Relaxed structures: UPtSn

A uniaxial stress strained UPtSn along [1-100]. Positive strain is tensile. Indices refer to the conventional cell of the ordered crystal (P-62m). The atoms and the rest of the lattice relaxed, so that the only stress is the imposed one.

UPtSn (P-62m), +0.5% uniaxial strain along [1-100], spin-polarized, relaxed in PBEsol:
{"group": "Amm2", "cell": {"a": 4.129, "b": 12.709, "c": 7.301}, "sites": [["Pt", "2b", 0.5, 0, 0.0001], ["Pt", "4d", 0, 0.1667, 0.4996], ["Sn", "2a", 0, 0, 0.254], ["Sn", "4d", 0, 0.127, 0.8731], ["U", "2b", 0.5, 0, 0.5851], ["U", "4e", 0.5, 0.2073, 0.2076]]}

UPtSn (P-62m), +1% uniaxial strain along [1-100], spin-polarized, relaxed in PBEsol:
{"group": "Amm2", "cell": {"a": 4.111, "b": 12.773, "c": 7.305}, "sites": [["Pt", "2b", 0.5, 0, 0.0001], ["Pt", "4d", 0, 0.1668, 0.4993], ["Sn", "2a", 0, 0, 0.254], ["Sn", "4d", 0, 0.1271, 0.8732], ["U", "2b", 0.5, 0, 0.5857], ["U", "4e", 0.5, 0.2069, 0.2076]]}

UPtSn (P-62m), +1.5% uniaxial strain along [1-100], spin-polarized, relaxed in PBEsol (doubtful):
{"group": "Amm2", "cell": {"a": 4.093, "b": 12.836, "c": 7.31}, "sites": [["Pt", "2b", 0.5, 0, 0.0001], ["Pt", "4d", 0, 0.1668, 0.4991], ["Sn", "2a", 0, 0, 0.254], ["Sn", "4d", 0, 0.1272, 0.8732], ["U", "2b", 0.5, 0, 0.5862], ["U", "4e", 0.5, 0.2065, 0.2075]]}

UPtSn (P-62m), +1.5% uniaxial strain along [1-100], other dimensions held, spin-polarized, relaxed in PBEsol:
{"group": "Amm2", "cell": {"a": 4.144, "b": 12.836, "c": 7.301}, "sites": [["Pt", "2b", 0.5, 0, 0.0002], ["Pt", "4d", 0, 0.1668, 0.4989], ["Sn", "2a", 0, 0, 0.254], ["Sn", "4d", 0, 0.1272, 0.8732], ["U", "2b", 0.5, 0, 0.5852], ["U", "4e", 0.5, 0.2069, 0.2082]]}
